Trigonal Sn3Ge2Te10 from first principles

Sn3Ge2Te10 was derived from Sn3Ge2Se10 (P-3m1; itself made from SnSe2 by substitution) by replacing Se by Te.

We optimised the atoms and lattice with plane-wave rVV10 in our DFT code, keeping the symmetry. For comparison we relaxed it with r2SCAN+rVV10 (our DFT code).

Computing times, on virtual CPUs of a shared AMD EPYC server
Method | k-points | One run
rVV10 (our DFT code) | 9×9×1 | 48 s on 1 CPU
r2SCAN+rVV10 (our DFT code) | 9×9×1 | 28 s on 2 CPUs
HSE06 (our DFT code) | 5×5×1 | 56 s on 4 CPUs
One run is the wall time to compute the 15-atom cell from scratch, at fixed geometry with those k-points, plus any analysis of its bands, orbitals and charges, which differs between methods.

A machine-learned potential finds that this structure, once disturbed, distorts and gains at least 7 meV per atom. The density of states is a broadened average over interpolated bands, and can be 20% or more from the value at the Fermi level itself. The geometry comes from the rVV10 functional, which tends to make lattice constants too large, by up to about 3%.

data_Sn3Ge2Te10
_symmetry_space_group_name_H-M 'P-3m1'
_symmetry_Int_Tables_number 164
_cell_length_a 4.422
_cell_length_b 4.422
_cell_length_c 27.918
_cell_angle_alpha 90
_cell_angle_beta 90
_cell_angle_gamma 120
loop_
_atom_site_label
_atom_site_fract_x
_atom_site_fract_y
_atom_site_fract_z
Ge1 0 0 0.4056
Te1 0.6667 0.3333 0.1442
Te2 0.3333 0.6667 0.0635
Te3 0.6667 0.3333 0.3514
Te4 0.3333 0.6667 0.2716
Te5 0.3333 0.6667 0.4642
Sn1 0 0 0
Sn2 0 0 0.2077

At 0 K, rVV10 finds it unstable, with imaginary vibration at the zone centre (down to 30i cm⁻¹).

Property | rVV10 | r2SCAN+rVV10
Formation energy (eV/atom) | −0.059 | −0.066
Volume per atom (Å³) | 31.52 | 29.98
Density of states within 0.4 eV of E_F (states/eV per atom) | 0.66 | 0.49
Highest phonon at Γ (cm⁻¹) | 133 | 184

It has no band gap in rVV10, and the states at the Fermi level are mainly Te p. BEEF-vdW in the program VASP has no result, as its relaxation didn't settle in 14 steps.